Relaxed structures: B2Cl3I3

Hydrostatic pressure was applied to B2Cl3I3. The atoms and the lattice relaxed at each pressure.

B2Cl3I3 (P-6), relaxed in rVV10 (Quantum ESPRESSO):
{"group": "P-6", "cell": {"a": 6.873, "c": 6.532}, "sites": [["B", "1a", 0, 0, 0], ["B", "1d", "1/3", "2/3", 0.5], ["Cl", "3k", 0.0685, 0.6475, 0.5], ["I", "3j", 0.3251, 0.0295, 0]]}

B2Cl3I3 (P-6), relaxed in LDA (our DFT code) (doubtful: it relaxed to a cell whose proportions differ from the given one's by over 8%):
{"group": "P-6", "cell": {"a": 6.795, "c": 6.185}, "sites": [["B", "1a", 0, 0, 0], ["B", "1d", "1/3", "2/3", 0.5], ["Cl", "3k", 0.0701, 0.6491, 0.5], ["I", "3j", 0.3281, 0.0421, 0]]}

B2Cl3I3 (P-6), relaxed in optPBE-vdW (VASP):
{"group": "P-6", "cell": {"a": 6.99, "c": 6.836}, "sites": [["B", "1a", 0, 0, 0], ["B", "1d", "1/3", "2/3", 0.5], ["Cl", "3k", 0.0725, 0.6452, 0.5], ["I", "3j", 0.3179, 0.0261, 0]]}

B2Cl3I3 (P-6), at 0.5 GPa, relaxed in rVV10 (Quantum ESPRESSO):
{"group": "P-6", "cell": {"a": 6.764, "c": 6.407}, "sites": [["B", "1a", 0, 0, 0], ["B", "1d", "1/3", "2/3", 0.5], ["Cl", "3k", 0.065, 0.6489, 0.5], ["I", "3j", 0.3283, 0.0268, 0]]}

B2Cl3I3 (P-6), at 0.5 GPa, relaxed in LDA (our DFT code):
{"group": "P-6", "cell": {"a": 6.659, "c": 6.111}, "sites": [["B", "1a", 0, 0, 0], ["B", "1d", "1/3", "2/3", 0.5], ["Cl", "3k", 0.0653, 0.6499, 0.5], ["I", "3j", 0.3309, 0.0349, 0]]}

B2Cl3I3 (P-6), at 0.5 GPa, relaxed in optPBE-vdW (VASP):
{"group": "P-6", "cell": {"a": 6.849, "c": 6.641}, "sites": [["B", "1a", 0, 0, 0], ["B", "1d", "1/3", "2/3", 0.5], ["Cl", "3k", 0.0686, 0.648, 0.5], ["I", "3j", 0.3228, 0.0245, 0]]}

B2Cl3I3 (P-6), at 1 GPa, relaxed in rVV10 (Quantum ESPRESSO):
{"group": "P-6", "cell": {"a": 6.684, "c": 6.312}, "sites": [["B", "1a", 0, 0, 0], ["B", "1d", "1/3", "2/3", 0.5], ["Cl", "3k", 0.0626, 0.6504, 0.5], ["I", "3j", 0.3307, 0.0253, 0]]}

B2Cl3I3 (P-6), at 1 GPa, relaxed in optPBE-vdW (VASP):
{"group": "P-6", "cell": {"a": 6.75, "c": 6.512}, "sites": [["B", "1a", 0, 0, 0], ["B", "1d", "1/3", "2/3", 0.5], ["Cl", "3k", 0.0656, 0.6497, 0.5], ["I", "3j", 0.3262, 0.0232, 0]]}

B2Cl3I3 (P-6), at 1.5 GPa, relaxed in rVV10 (Quantum ESPRESSO):
{"group": "P-6", "cell": {"a": 6.621, "c": 6.235}, "sites": [["B", "1a", 0, 0, 0], ["B", "1d", "1/3", "2/3", 0.5], ["Cl", "3k", 0.0606, 0.6516, 0.5], ["I", "3j", 0.3327, 0.0242, 0]]}

B2Cl3I3 (P-6), at 1.5 GPa, relaxed in LDA (our DFT code):
{"group": "P-6", "cell": {"a": 6.487, "c": 6.001}, "sites": [["B", "1a", 0, 0, 0], ["B", "1d", "1/3", "2/3", 0.5], ["Cl", "3k", 0.0591, 0.6517, 0.5], ["I", "3j", 0.3348, 0.0271, 0]]}

B2Cl3I3 (P-6), at 1.5 GPa, relaxed in optPBE-vdW (VASP):
{"group": "P-6", "cell": {"a": 6.673, "c": 6.41}, "sites": [["B", "1a", 0, 0, 0], ["B", "1d", "1/3", "2/3", 0.5], ["Cl", "3k", 0.0632, 0.651, 0.5], ["I", "3j", 0.3288, 0.0222, 0]]}
